Relaxed structures: NiAu3

In NiAu3, every Ni atom was replaced by Cu or Pd. Each began in the structure of NiAu3, and the atoms and the lattice relaxed within its symmetry.

PdAu3 (Pm-3m), held on the lattice of NiAu3, relaxed in PBEsol (GPAW):
{"group": "Pm-3m", "cell": {"a": 3.97}, "sites": [["Au", "3c", 0, 0.5, 0.5], ["Pd", "1a", 0, 0, 0]]}
